Relaxed structures: FePtPdNi5

One point defect at a time was put into FePtPdNi5: Ni vacancy (next to 2 Fe, 8 Ni and 2 Pt); Pt-on-Pd antisite. The perfect cell has 32 atoms. Its lattice was held, and the atoms relaxed.

FePtPdNi5 (Pmmm), spin-polarized, relaxed in r2SCAN:
{"group": "Pmmm", "cell": {"a": 3.503, "b": 5.233, "c": 5.236}, "sites": [["Fe", "1g", 0, 0.5, 0.5], ["Ni", "1c", 0, 0, 0.5], ["Ni", "4v", 0.5, 0.2464, 0.2683], ["Pd", "1e", 0, 0.5, 0], ["Pt", "1a", 0, 0, 0]]}

FePtPdNi5 (Pmmm), spin-polarized, relaxed in PBEsol:
{"group": "Pmmm", "cell": {"a": 3.493, "b": 5.181, "c": 5.189}, "sites": [["Fe", "1g", 0, 0.5, 0.5], ["Ni", "1e", 0, 0.5, 0], ["Ni", "4v", 0.5, 0.2674, 0.2484], ["Pd", "1c", 0, 0, 0.5], ["Pt", "1a", 0, 0, 0]]}

FePtPdNi5 (Pmmm), spin-polarized, relaxed in r2SCAN+rVV10:
{"group": "Pmmm", "cell": {"a": 3.488, "b": 5.215, "c": 5.217}, "sites": [["Fe", "1g", 0, 0.5, 0.5], ["Ni", "1c", 0, 0, 0.5], ["Ni", "4v", 0.5, 0.2466, 0.2682], ["Pd", "1e", 0, 0.5, 0], ["Pt", "1a", 0, 0, 0]]}

A neutral Ni vacancy (next to 2 Fe, 8 Ni and 2 Pt) in FePtPdNi5 (Pmmm), 32-atom cell, spin-polarized, relaxed in r2SCAN:
{"group": "Fmmm", "cell": {"a": 10.466, "b": 10.472, "c": 14.012}, "sites": [["Fe", "8d", 0.25, 0, 0.25], ["Fe", "8g", 0.2469, 0, 0], ["Ni", "4b", 0, 0, 0.5], ["Ni", "8i", 0, 0, 0.2486], ["Ni", "32p", 0.1224, 0.115, 0.1236], ["Ni", "32p", 0.1234, 0.1161, 0.3747], ["Pd", "8e", 0.25, 0.25, 0], ["Pd", "8f", 0.25, 0.25, 0.25], ["Pt", "8c", 0, 0.25, 0.25], ["Pt", "8h", 0, 0.2486, 0]]}

A neutral Ni vacancy (next to 2 Fe, 8 Ni and 2 Pt) in FePtPdNi5 (Pmmm), 32-atom cell, spin-polarized, relaxed in PBEsol:
{"group": "Fmmm", "cell": {"a": 10.362, "b": 10.378, "c": 13.97}, "sites": [["Fe", "8c", 0, 0.25, 0.25], ["Fe", "8h", 0, 0.2478, 0], ["Ni", "4b", 0, 0, 0.5], ["Ni", "8i", 0, 0, 0.2491], ["Ni", "32p", 0.1155, 0.1229, 0.1236], ["Ni", "32p", 0.1166, 0.1246, 0.3749], ["Pd", "8e", 0.25, 0.25, 0], ["Pd", "8f", 0.25, 0.25, 0.25], ["Pt", "8d", 0.25, 0, 0.25], ["Pt", "8g", 0.2481, 0, 0]]}

A neutral Ni vacancy (next to 2 Fe, 8 Ni and 2 Pt) in FePtPdNi5 (Pmmm), 32-atom cell, spin-polarized, relaxed in r2SCAN+rVV10:
{"group": "Fmmm", "cell": {"a": 10.431, "b": 10.435, "c": 13.953}, "sites": [["Fe", "8d", 0.25, 0, 0.25], ["Fe", "8g", 0.2468, 0, 0], ["Ni", "4b", 0, 0, 0.5], ["Ni", "8i", 0, 0, 0.2488], ["Ni", "32p", 0.1223, 0.1151, 0.1236], ["Ni", "32p", 0.1235, 0.1162, 0.3747], ["Pd", "8e", 0.25, 0.25, 0], ["Pd", "8f", 0.25, 0.25, 0.25], ["Pt", "8c", 0, 0.25, 0.25], ["Pt", "8h", 0, 0.2485, 0]]}

A neutral Pt-on-Pd antisite in FePtPdNi5 (Pmmm), 32-atom cell, spin-polarized, relaxed in r2SCAN:
{"group": "Fmmm", "cell": {"a": 10.466, "b": 10.472, "c": 14.012}, "sites": [["Fe", "8c", 0, 0.25, 0.25], ["Fe", "8h", 0, 0.2498, 0.5], ["Ni", "8e", 0.25, 0.25, 0], ["Ni", "8f", 0.25, 0.25, 0.25], ["Ni", "32p", 0.1265, 0.1337, 0.125], ["Ni", "32p", 0.1267, 0.1345, 0.3751], ["Pd", "4b", 0, 0, 0.5], ["Pd", "8i", 0, 0, 0.2509], ["Pt", "4a", 0, 0, 0], ["Pt", "8d", 0.25, 0, 0.25], ["Pt", "8g", 0.2495, 0, 0.5]]}

A neutral Pt-on-Pd antisite in FePtPdNi5 (Pmmm), 32-atom cell, spin-polarized, relaxed in PBEsol:
{"group": "Fmmm", "cell": {"a": 10.362, "b": 10.378, "c": 13.97}, "sites": [["Fe", "8d", 0.25, 0, 0.25], ["Fe", "8g", 0.2497, 0, 0.5], ["Ni", "8e", 0.25, 0.25, 0], ["Ni", "8f", 0.25, 0.25, 0.25], ["Ni", "32p", 0.1333, 0.1254, 0.125], ["Ni", "32p", 0.1339, 0.1258, 0.3751], ["Pd", "4b", 0, 0, 0.5], ["Pd", "8i", 0, 0, 0.2509], ["Pt", "4a", 0, 0, 0], ["Pt", "8c", 0, 0.25, 0.25], ["Pt", "8h", 0, 0.2495, 0.5]]}

A neutral Pt-on-Pd antisite in FePtPdNi5 (Pmmm), 32-atom cell, spin-polarized, relaxed in r2SCAN+rVV10:
{"group": "Fmmm", "cell": {"a": 10.431, "b": 10.435, "c": 13.953}, "sites": [["Fe", "8c", 0, 0.25, 0.25], ["Fe", "8h", 0, 0.2498, 0.5], ["Ni", "8e", 0.25, 0.25, 0], ["Ni", "8f", 0.25, 0.25, 0.25], ["Ni", "32p", 0.1264, 0.1336, 0.125], ["Ni", "32p", 0.1266, 0.1344, 0.3751], ["Pd", "4b", 0, 0, 0.5], ["Pd", "8i", 0, 0, 0.2508], ["Pt", "4a", 0, 0, 0], ["Pt", "8d", 0.25, 0, 0.25], ["Pt", "8g", 0.2495, 0, 0.5]]}
